Relaxed structures: Sc2InN3

In Sc2InN3, one In atom in 6 was replaced by Mg or Pb. All runs used one cell of 36 atoms, in which the atoms and the lattice relaxed.

Mg substituting for In in Sc2InN3 (P-3m1), 1 in 6, relaxed in PBEsol (VASP):
{"group": "P31m", "cell": {"a": 5.56, "c": 15.522}, "sites": [["In", "2b", "1/3", "2/3", 0.6679], ["In", "3c", 0, 0.3336, 0.3336], ["Mg", "1a", 0, 0, 0.6678], ["N", "1a", 0, 0, 0.42], ["N", "1a", 0, 0, 0.9183], ["N", "2b", "1/3", "2/3", 0.4204], ["N", "2b", "1/3", "2/3", 0.918], ["N", "3c", 0, 0.3291, 0.5802], ["N", "3c", 0, 0.3334, 0.0821], ["N", "3c", 0, "2/3", 0.2438], ["N", "3c", 0, 0.6708, 0.7559], ["Sc", "1a", 0, 0, 0.1647], ["Sc", "2b", "1/3", "2/3", 0.1647], ["Sc", "3c", 0, 0.3319, 0.8317], ["Sc", "3c", 0, 0.6665, 0.9983], ["Sc", "3c", 0, 0.6683, 0.5035]]}

Pb substituting for In in Sc2InN3 (P-3m1), 1 in 6, relaxed in PBEsol (VASP):
{"group": "P31m", "cell": {"a": 5.588, "c": 15.646}, "sites": [["In", "2b", "1/3", "2/3", 0.6681], ["In", "3c", 0, 0.3332, 0.3298], ["N", "1a", 0, 0, 0.421], ["N", "1a", 0, 0, 0.9175], ["N", "2b", "1/3", "2/3", 0.4207], ["N", "2b", "1/3", "2/3", 0.9177], ["N", "3c", 0, 0.3335, 0.0834], ["N", "3c", 0, 0.336, 0.5786], ["N", "3c", 0, 0.6652, 0.7553], ["N", "3c", 0, 0.6667, 0.2456], ["Pb", "1a", 0, 0, 0.6681], ["Sc", "1a", 0, 0, 0.1635], ["Sc", "2b", "1/3", "2/3", 0.1635], ["Sc", "3c", 0, 0.3336, 0.8395], ["Sc", "3c", 0, 0.6659, 0.4965], ["Sc", "3c", 0, 0.6666, 0.0013]]}
